Relaxed structures: MoPtNi2

Films of MoPtNi2 with (100) faces were cut to different thicknesses. Each has the bulk's composition, and bare surfaces. Indices refer to the conventional cell of the ordered crystal (I4/mmm). On the tetragonal axes of the simpler crystal in which Mo and Pt aren't told apart, (100) is of the type {110}. The in-plane lattice was held at the bulk's, and all atoms relaxed.

MoPtNi2 (I4/mmm), relaxed in PBEsol:
{"group": "I4/mmm", "cell": {"a": 3.728, "c": 7.311}, "sites": [["Mo", "2a", 0, 0, 0], ["Ni", "4d", 0, 0.5, 0.25], ["Pt", "2b", 0, 0, 0.5]]}

The (100) surface of MoPtNi2 (I4/mmm), 3.7 Å film, relaxed in r2SCAN:
8
Lattice="7.3442 0 0 0 3.7432 0 0 0 14.8641" pbc="T T F"
Pt 0 1.872 6.329
Ni 1.954 0 6.596
Ni 5.391 0 6.596
Mo 3.672 1.872 6.811
Mo 0 0 8.053
Ni 1.719 1.872 8.268
Ni 5.626 1.872 8.268
Pt 3.672 0 8.535

The (100) surface of MoPtNi2 (I4/mmm), 3.7 Å film, relaxed in PBEsol:
8
Lattice="7.3111 0 0 0 3.7282 0 0 0 14.8641" pbc="T T F"
Pt 0 1.864 6.378
Ni 1.924 0 6.596
Ni 5.387 0 6.596
Mo 3.656 1.864 6.771
Mo 0 0 8.093
Ni 1.731 1.864 8.268
Ni 5.58 1.864 8.268
Pt 3.656 0 8.486

The (100) surface of MoPtNi2 (I4/mmm), 5.6 Å film, relaxed in r2SCAN:
12
Lattice="7.3442 0 0 0 3.7432 0 0 0 16.7282" pbc="T T F"
Pt 0 1.872 6.541
Mo 3.672 1.872 6.522
Ni 1.902 0 6.614
Ni 5.442 0 6.614
Mo 0 0 8.364
Pt 3.672 0 8.364
Ni 1.913 1.872 8.364
Ni 5.431 1.872 8.364
Ni 1.902 0 10.115
Ni 5.442 0 10.115
Pt 0 1.872 10.187
Mo 3.672 1.872 10.206

The (100) surface of MoPtNi2 (I4/mmm), 5.6 Å film, relaxed in PBEsol:
12
Lattice="7.3111 0 0 0 3.7282 0 0 0 16.7282" pbc="T T F"
Pt 0 1.864 6.548
Mo 3.656 1.864 6.53
Ni 1.888 0 6.618
Ni 5.423 0 6.618
Mo 0 0 8.364
Pt 3.656 0 8.364
Ni 1.898 1.864 8.364
Ni 5.413 1.864 8.364
Ni 1.888 0 10.11
Ni 5.423 0 10.11
Pt 0 1.864 10.181
Mo 3.656 1.864 10.199

The (100) surface of MoPtNi2 (I4/mmm), 7.5 Å film, relaxed in r2SCAN:
16
Lattice="7.3442 0 0 0 3.7432 0 0 0 18.5922" pbc="T T F"
Pt 0 1.872 6.428
Ni 1.95 0 6.634
Ni 5.394 0 6.634
Mo 3.672 1.872 6.602
Mo 0 0 8.156
Ni 1.884 1.872 8.355
Ni 5.46 1.872 8.355
Pt 3.672 0 8.486
Pt 0 1.872 10.106
Ni 1.788 0 10.238
Ni 5.556 0 10.238
Mo 3.672 1.872 10.436
Mo 0 0 11.99
Ni 1.722 1.872 11.958
Ni 5.622 1.872 11.958
Pt 3.672 0 12.164

The (100) surface of MoPtNi2 (I4/mmm), 7.5 Å film, relaxed in PBEsol:
16
Lattice="7.3111 0 0 0 3.7282 0 0 0 18.5922" pbc="T T F"
Pt 0 1.864 6.452
Ni 1.932 0 6.639
Ni 5.379 0 6.639
Mo 3.656 1.864 6.609
Mo 0 0 8.18
Ni 1.87 1.864 8.363
Ni 5.441 1.864 8.363
Pt 3.656 0 8.471
Pt 0 1.864 10.121
Ni 1.786 0 10.229
Ni 5.525 0 10.229
Mo 3.656 1.864 10.413
Mo 0 0 11.983
Ni 1.724 1.864 11.953
Ni 5.587 1.864 11.953
Pt 3.656 0 12.141

The (100) surface of MoPtNi2 (I4/mmm), 9.3 Å film, relaxed in r2SCAN:
20
Lattice="7.3442 0 0 0 3.7432 0 0 0 20.4563" pbc="T T F"
Pt 0 1.872 6.476
Ni 1.921 0 6.621
Ni 5.423 0 6.621
Mo 3.672 1.872 6.554
Mo 0 0 8.231
Pt 3.672 0 8.405
Ni 1.851 1.872 8.378
Ni 5.493 1.872 8.378
Ni 1.821 0 10.228
Ni 5.524 0 10.228
Pt 0 1.872 10.228
Mo 3.672 1.872 10.228
Pt 3.672 0 12.052
Ni 1.851 1.872 12.079
Ni 5.493 1.872 12.079
Mo 0 0 12.225
Ni 1.921 0 13.835
Ni 5.423 0 13.835
Mo 3.672 1.872 13.902
Pt 0 1.872 13.98

The (100) surface of MoPtNi2 (I4/mmm), 9.3 Å film, relaxed in PBEsol:
20
Lattice="7.3111 0 0 0 3.7282 0 0 0 20.4563" pbc="T T F"
Pt 0 1.864 6.496
Ni 1.906 0 6.631
Ni 5.405 0 6.631
Mo 3.656 1.864 6.568
Mo 0 0 8.249
Pt 3.656 0 8.406
Ni 1.842 1.864 8.385
Ni 5.469 1.864 8.385
Ni 1.814 0 10.228
Ni 5.497 0 10.228
Pt 0 1.864 10.228
Mo 3.656 1.864 10.228
Pt 3.656 0 12.05
Ni 1.842 1.864 12.071
Ni 5.469 1.864 12.071
Mo 0 0 12.207
Ni 1.906 0 13.825
Ni 5.405 0 13.825
Mo 3.656 1.864 13.888
Pt 0 1.864 13.96
